Relaxed structures: TaNb3N4

In TaNb3N4, one N atom in 16 (next to 6 Nb) was replaced by B, C or S. All runs used one cell of 32 atoms, in which the atoms and the lattice relaxed.

B substituting for N (next to 6 Nb) in TaNb3N4 (P-6m2), 1 in 16, relaxed in PBEsol (VASP):
{"group": "P3m1", "cell": {"a": 5.888, "c": 11.438}, "sites": [["B", "1a", 0, 0, 0.6249], ["N", "1a", 0, 0, 0.1246], ["N", "1a", 0, 0, 0.3736], ["N", "1a", 0, 0, 0.8768], ["N", "3d", 0.0005, 0.5003, 0.1246], ["N", "3d", 0.0007, 0.5003, 0.6248], ["N", "3d", 0.5015, 0.0031, 0.8775], ["N", "3d", 0.5016, 0.0032, 0.3731], ["Nb", "1c", "2/3", "1/3", 0.2503], ["Nb", "1c", "2/3", "1/3", 0.5], ["Nb", "1c", "2/3", "1/3", 0.7497], ["Nb", "3d", 0.1666, 0.3331, 0.2502], ["Nb", "3d", 0.1677, 0.3354, 0.4997], ["Nb", "3d", 0.1678, 0.3355, 0.7499], ["Ta", "1c", "2/3", "1/3", 0.0002], ["Ta", "3d", 0.1666, 0.3332, 0.0002]]}

C substituting for N (next to 6 Nb) in TaNb3N4 (P-6m2), 1 in 16, relaxed in PBEsol (VASP):
{"group": "P3m1", "cell": {"a": 5.874, "c": 11.43}, "sites": [["C", "1a", 0, 0, 0.6248], ["N", "1a", 0, 0, 0.1246], ["N", "1a", 0, 0, 0.3745], ["N", "1a", 0, 0, 0.876], ["N", "3d", 0.0002, 0.5001, 0.6248], ["N", "3d", 0.0002, 0.5001, 0.1246], ["N", "3d", 0.5008, 0.0016, 0.8764], ["N", "3d", 0.5008, 0.0016, 0.3742], ["Nb", "1c", "2/3", "1/3", 0.2504], ["Nb", "1c", "2/3", "1/3", 0.5], ["Nb", "1c", "2/3", "1/3", 0.7496], ["Nb", "3d", 0.1666, 0.3332, 0.5003], ["Nb", "3d", 0.1666, 0.3333, 0.7494], ["Nb", "3d", 0.1667, 0.3333, 0.2504], ["Ta", "1c", "2/3", "1/3", 0], ["Ta", "3d", 0.1667, 0.3333, 0]]}

S substituting for N (next to 6 Nb) in TaNb3N4 (P-6m2), 1 in 16, relaxed in PBEsol (VASP):
{"group": "P3m1", "cell": {"a": 5.913, "c": 11.548}, "sites": [["N", "1a", 0, 0, 0.1244], ["N", "1a", 0, 0, 0.3718], ["N", "1a", 0, 0, 0.8789], ["N", "3d", 0.004, 0.502, 0.6249], ["N", "3d", 0.5003, 0.0006, 0.1244], ["N", "3d", 0.501, 0.002, 0.8787], ["N", "3d", 0.5012, 0.0024, 0.372], ["Nb", "1c", "2/3", "1/3", 0.2492], ["Nb", "1c", "2/3", "1/3", 0.4997], ["Nb", "1c", "2/3", "1/3", 0.75], ["Nb", "3d", 0.1662, 0.3325, 0.2487], ["Nb", "3d", 0.173, 0.346, 0.4943], ["Nb", "3d", 0.173, 0.3461, 0.7553], ["S", "1a", 0, 0, 0.6248], ["Ta", "1c", "2/3", "1/3", 0.0012], ["Ta", "3d", 0.1663, 0.3325, 0.0017]]}
